Relaxed structures: LaAgSb2

Hydrostatic pressure was applied to LaAgSb2. The atoms and the lattice relaxed at each pressure.

LaAgSb2 (P4/nmm), relaxed in PBEsol (VASP):
{"group": "P4/nmm", "origin": 2, "cell": {"a": 4.378, "c": 10.647}, "sites": [["Ag", "2a", 0.25, 0.75, 0], ["La", "2c", 0.25, 0.25, 0.2585], ["Sb", "2b", 0.25, 0.75, 0.5], ["Sb", "2c", 0.25, 0.25, 0.8294]]}

LaAgSb2 (P4/nmm), relaxed in LDA (GPAW):
{"group": "P4/nmm", "origin": 2, "cell": {"a": 4.339, "c": 10.534}, "sites": [["Ag", "2a", 0.25, 0.75, 0], ["La", "2c", 0.25, 0.25, 0.258], ["Sb", "2b", 0.25, 0.75, 0.5], ["Sb", "2c", 0.25, 0.25, 0.8308]]}

LaAgSb2 (P4/nmm), relaxed in rev-vdW-DF2 (CP2K):
{"group": "P4/nmm", "origin": 2, "cell": {"a": 4.478, "c": 10.834}, "sites": [["Ag", "2a", 0.25, 0.75, 0], ["La", "2c", 0.25, 0.25, 0.2591], ["Sb", "2b", 0.25, 0.75, 0.5], ["Sb", "2c", 0.25, 0.25, 0.826]]}

LaAgSb2 (P4/nmm), at 2 GPa, relaxed in PBEsol (VASP):
{"group": "P4/nmm", "origin": 2, "cell": {"a": 4.349, "c": 10.5}, "sites": [["Ag", "2a", 0.25, 0.75, 0], ["La", "2c", 0.25, 0.25, 0.2582], ["Sb", "2b", 0.25, 0.75, 0.5], ["Sb", "2c", 0.25, 0.25, 0.8276]]}

LaAgSb2 (P4/nmm), at 2 GPa, relaxed in LDA (GPAW):
{"group": "P4/nmm", "origin": 2, "cell": {"a": 4.313, "c": 10.4}, "sites": [["Ag", "2a", 0.25, 0.75, 0], ["La", "2c", 0.25, 0.25, 0.2578], ["Sb", "2b", 0.25, 0.75, 0.5], ["Sb", "2c", 0.25, 0.25, 0.829]]}

LaAgSb2 (P4/nmm), at 4 GPa, relaxed in PBEsol (VASP):
{"group": "P4/nmm", "origin": 2, "cell": {"a": 4.324, "c": 10.367}, "sites": [["Ag", "2a", 0.25, 0.75, 0], ["La", "2c", 0.25, 0.25, 0.258], ["Sb", "2b", 0.25, 0.75, 0.5], ["Sb", "2c", 0.25, 0.25, 0.8259]]}

LaAgSb2 (P4/nmm), at 4 GPa, relaxed in LDA (GPAW):
{"group": "P4/nmm", "origin": 2, "cell": {"a": 4.289, "c": 10.28}, "sites": [["Ag", "2a", 0.25, 0.75, 0], ["La", "2c", 0.25, 0.25, 0.2576], ["Sb", "2b", 0.25, 0.75, 0.5], ["Sb", "2c", 0.25, 0.25, 0.8274]]}

LaAgSb2 (P4/nmm), at 8 GPa, relaxed in PBEsol (VASP):
{"group": "P4/nmm", "origin": 2, "cell": {"a": 4.282, "c": 10.133}, "sites": [["Ag", "2a", 0.25, 0.75, 0], ["La", "2c", 0.25, 0.25, 0.2574], ["Sb", "2b", 0.25, 0.75, 0.5], ["Sb", "2c", 0.25, 0.25, 0.8228]]}

LaAgSb2 (P4/nmm), at 8 GPa, relaxed in LDA (GPAW):
{"group": "P4/nmm", "origin": 2, "cell": {"a": 4.248, "c": 10.069}, "sites": [["Ag", "2a", 0.25, 0.75, 0], ["La", "2c", 0.25, 0.25, 0.2572], ["Sb", "2b", 0.25, 0.75, 0.5], ["Sb", "2c", 0.25, 0.25, 0.8244]]}

LaAgSb2 (P4/nmm), at 8 GPa, relaxed in rev-vdW-DF2 (CP2K):
{"group": "P4/nmm", "origin": 2, "cell": {"a": 4.37, "c": 10.274}, "sites": [["Ag", "2a", 0.25, 0.75, 0], ["La", "2c", 0.25, 0.25, 0.2571], ["Sb", "2b", 0.25, 0.75, 0.5], ["Sb", "2c", 0.25, 0.25, 0.8201]]}
